Orthorhombic SrNiIn from first principles

SrNiIn was modelled from SrPtIn (Pnma) by replacing Pt by Ni.

We optimised the atoms and lattice with plane-wave r2SCAN in our DFT code, keeping the symmetry. We then ran the hybrid HSE06 (our DFT code) and the hybrid HSEsol+SOC (our DFT code) on the result. For comparison we relaxed it with PBEsol (our DFT code).

Computing times, on virtual CPUs of a shared AMD EPYC server
Method | k-points | One run
r2SCAN (our DFT code) | 4×7×4 | 98 s on 1 CPU
r2SCAN (VASP) | 4×7×4 | not given
PBEsol (our DFT code) | 4×7×4 | 64 s on 1 CPU
TM (VASP) | 4×7×4 | not given
r2SCAN+rVV10 (our DFT code) | 4×7×4 | 37 s on 2 CPUs
HSE06 (our DFT code) | 4×7×4 | 65 s on 8 CPUs
HSEsol+SOC (our DFT code) | 4×7×4 | 3.7 min on 16 CPUs
One run is the wall time to compute the 12-atom cell from scratch, at fixed geometry with those k-points, plus any analysis of its bands, orbitals and charges, which differs between methods.

The properties listed below are for a state with no moment on Ni. HSE06 tends to make a metal's bands too wide and its moments too large, so a GGA is often nearer to measurement. HSEsol+SOC tends to make a metal's bands too wide and its moments too large, so a GGA is often nearer to measurement. HSEsol is HSE06's screened hybrid on PBEsol in place of PBE. The density of states is a broadened average over interpolated bands, and can be 20% or more from the value at the Fermi level itself.

Formation energy (eV/atom): r2SCAN gives −0.254, PBEsol gives −0.245
Volume per atom (Å³): r2SCAN gives 23.20, PBEsol gives 22.39
Bulk modulus (GPa): PBEsol gives 56
Density of states within 0.4 eV of E_F (states/eV per atom): r2SCAN gives 0.64, HSE06 gives 0.49, PBEsol gives 0.65, HSEsol+SOC gives 0.50
Shear modulus (GPa): PBEsol gives 23
Debye temperature from elasticity (K): PBEsol gives 224
Highest phonon at Γ (cm⁻¹): PBEsol gives 161

It has no band gap in r2SCAN. It has none in HSE06 or HSEsol+SOC either.

At 0 K, PBEsol finds no imaginary vibration at the zone centre.

data_SrNiIn
_symmetry_space_group_name_H-M 'Pnma'
_symmetry_Int_Tables_number 62
_cell_length_a 7.489
_cell_length_b 4.477
_cell_length_c 8.303
_cell_angle_alpha 90
_cell_angle_beta 90
_cell_angle_gamma 90
loop_
_atom_site_label
_atom_site_fract_x
_atom_site_fract_y
_atom_site_fract_z
Sr1 0.0308 0.25 0.8234
In1 0.1449 0.25 0.4366
Ni1 0.2891 0.25 0.1223